Crystal record: Li3Mn4FeO8 (P-1)

The starting structure is Materials Project mp-756377.

VASP relaxed the atoms and the lattice in PBE+U, with PBE PAW potentials (Li_sv, O, Mn_pv, Fe_pv), a 520 eV cutoff, Gaussian smearing of 0.05 eV, U = 3.9 eV on Mn d, U = 5.3 eV on Fe d and 5×5×5 k-points along the computed cell's own vectors. r2SCAN was run once at that geometry, with no U, from the same starting spins. The spins are collinear and spin–orbit coupling is left out, so no moment has an orbital part. An atom's moment is the part within a sphere round it, so the atoms' moments needn't add up to the cell's. In a test, such moments on V to Ni lay typically 0.2 to 0.4 μB from measured ordered moments. In a test, a search of spin orders like the one below ended with antiparallel spins for three in four known antiferromagnets, and with parallel ones for seven in eight ferromagnets.

Computing times, on virtual CPUs of a shared Intel Xeon server
Method | k-points | Work | Runs | Total CPU time
PBE+U (VASP) | 5×5×5 | 1 cell of 16 atoms, relaxed | 15 | 4.9 h
r2SCAN (VASP) | 5×5×5 | 1 cell of 16 atoms, fixed geometry | 1 | 62 min
A total includes any relaxation, mostly from another method's geometry, and further runs for band edges, spin states, other properties or references, whose cells and meshes can differ.

A machine-learned potential finds that the relaxed structure, once disturbed, distorts and gains about 7 meV per atom or more. In a metal, r2SCAN tends to overstate moments. The PBE+U formation energy is against the pure elements, each relaxed by the same method but with no U on Mn or Fe. It includes the fitted corrections of Wang et al. (2021) that the Materials Project uses: −0.687 eV for each O, −1.668 eV for each Mn and −2.256 eV for each Fe. In a test on known compounds, such values lay typically 0.05 eV per atom from measured enthalpies, and over 0.18 in one case of ten. It doesn't show whether the crystal is stable against other compounds.

The crystal is triclinic, P-1 (No. 2), with a = 5.984 Å, b = 5.987 Å, c = 6.123 Å, α = 118.7°, β = 118.9°, γ = 90.8°. These and the sites are of the conventional cell, and the computed one has 16 atoms.

Element | Site | Position | Spin moment in PBE+U (μB) | Spin moment in r2SCAN (μB)
Li | 1h | 1/2, 1/2, 1/2 | 0.00 | 0.00
Li | 1d | 1/2, 0, 0 | 0.00 | 0.00
Li | 1f | 1/2, 0, 1/2 | 0.00 | 0.00
O | 2i | 0.2156, 0.7188, 0.4686 | −0.11 | −0.13
O | 2i | 0.2426, 0.2579, 0.0010 | −0.13 | −0.13
O | 2i | 0.2538, 0.7539, 0.0197 | −0.05 | −0.02
O | 2i | 0.2342, 0.2667, 0.5001 | 0.00 | 0.03
Mn | 1e | 1/2, 1/2, 0 | 4.42 | 4.28
Mn | 1a | 0, 0, 0 | 4.42 | 4.28
Mn | 1g | 0, 1/2, 1/2 | 3.86 | 3.72
Mn | 1b | 0, 0, 1/2 | −4.42 | −4.27
Fe | 1c | 0, 1/2, 0 | −4.26 | −4.06

Net spin moment of the 16-atom cell: PBE+U gives 3.56 μB, r2SCAN gives 3.58 μB
Formation energy: PBE+U gives −2.048 eV/atom
Volume: PBE+U gives 9.98 Å³ per atom

In PBE+U the state given has antiparallel spins that don't cancel, and no gap or one of under 0.1 eV. Its spins started with sizes of 5 μB on Mn and 5 μB on Fe. The crystal was first relaxed from a start with parallel spins, and two other patterns of signs were then tried at that geometry. The lower lay 30 meV per atom of Fe or Mn below the first state, so it was relaxed in its turn and is the one given. The first had parallel spins, with a net moment of 23.00 μB for this cell. An order that wasn't tried may lie lower. The relaxation kept the symmetry of the atoms and their starting spins. Any distortions of under 0.02 Å were then averaged out. The crystal started in the space group C2/m and ended in P-1. That change may belong to this one state at 0 K, and need not be seen in a sample.